Relaxed structures: Pt2AgGa2

Films of Pt2AgGa2 with (100) faces were cut to different thicknesses. Each has the bulk's composition, and bare surfaces. Indices refer to the conventional cell of the ordered crystal (P4/mbm). The in-plane lattice was held at the bulk's, and all atoms relaxed.

Pt2AgGa2 (P4/mbm), relaxed in r2SCAN+SOC:
{"group": "P4/mbm", "cell": {"a": 7.47, "c": 2.818}, "sites": [["Ag", "2a", 0, 0, 0], ["Ga", "4h", 0.1549, 0.3451, 0.5], ["Pt", "4g", 0.1433, 0.6433, 0]]}

The (100) surface of Pt2AgGa2 (P4/mbm), 3.7 Å film, relaxed in r2SCAN:
5
Lattice="7.4753 0 0 0 2.8194 0 0 0 15.3217" pbc="T T F"
Pt 4.974 0 6.599
Ga 2.76 1.41 6.599
Ag 0 0 7.661
Pt 2.501 0 8.723
Ga 4.716 1.41 8.723

The (100) surface of Pt2AgGa2 (P4/mbm), 3.7 Å film, relaxed in PBEsol:
5
Lattice="7.4192 0 0 0 2.8143 0 0 0 15.3217" pbc="T T F"
Pt 4.926 0 6.575
Ga 2.706 1.407 6.627
Ag 0 0 7.661
Pt 2.493 0 8.747
Ga 4.713 1.407 8.695

The (100) surface of Pt2AgGa2 (P4/mbm), 3.7 Å film, relaxed in r2SCAN+SOC:
5
Lattice="7.4697 0 0 0 2.8179 0 0 0 15.3217" pbc="T T F"
Pt 4.975 0 6.603
Ga 2.766 1.409 6.597
Ag 0 0 7.661
Pt 2.495 0 8.719
Ga 4.704 1.409 8.725

The (100) surface of Pt2AgGa2 (P4/mbm), 7.4 Å film, relaxed in r2SCAN:
10
Lattice="7.4753 0 0 0 2.8194 0 0 0 19.0313" pbc="T T F"
Pt 4.516 0 6.544
Ag 7.453 0 6.925
Ga 2.345 1.41 6.9
Ga 5.157 1.41 8.529
Pt 2.956 0 9.105
Pt 6.693 0 9.927
Ga 1.419 1.41 10.503
Ag 3.715 0 12.106
Ga 6.083 1.41 12.131
Pt 0.778 0 12.488

The (100) surface of Pt2AgGa2 (P4/mbm), 7.4 Å film, relaxed in PBEsol:
10
Lattice="7.4192 0 0 0 2.8143 0 0 0 19.0313" pbc="T T F"
Pt 4.435 0 6.559
Ga 2.269 1.407 6.938
Ag 7.362 0 6.998
Ga 5.199 1.407 8.503
Pt 2.992 0 9.097
Pt 6.702 0 9.934
Ga 1.49 1.407 10.528
Ag 3.653 0 12.033
Ga 5.979 1.407 12.093
Pt 0.725 0 12.473

The (100) surface of Pt2AgGa2 (P4/mbm), 7.4 Å film, relaxed in r2SCAN+SOC:
10
Lattice="7.4697 0 0 0 2.8179 0 0 0 19.0313" pbc="T T F"
Pt 4.516 0 6.55
Ag 7.445 0 6.934
Ga 2.343 1.409 6.882
Ga 5.156 1.409 8.539
Pt 2.949 0 9.086
Pt 6.684 0 9.946
Ga 1.421 1.409 10.493
Ag 3.71 0 12.097
Ga 6.078 1.409 12.149
Pt 0.781 0 12.482

The (100) surface of Pt2AgGa2 (P4/mbm), 11.1 Å film, relaxed in r2SCAN+SOC:
15
Lattice="7.4697 0 0 0 2.8179 0 0 0 22.741" pbc="T T F"
Ga 2.743 1.409 6.496
Pt 4.926 0 6.642
Ag 0.273 0 6.761
Ga 5.027 1.409 8.721
Pt 2.683 0 8.757
Ga 1.085 1.409 10.115
Pt 6.39 0 10.353
Ag 3.735 0 11.37
Pt 1.08 0 12.388
Ga 6.384 1.409 12.626
Pt 4.787 0 13.984
Ga 2.443 1.409 14.02
Ag 7.196 0 15.98
Pt 2.544 0 16.099
Ga 4.726 1.409 16.245
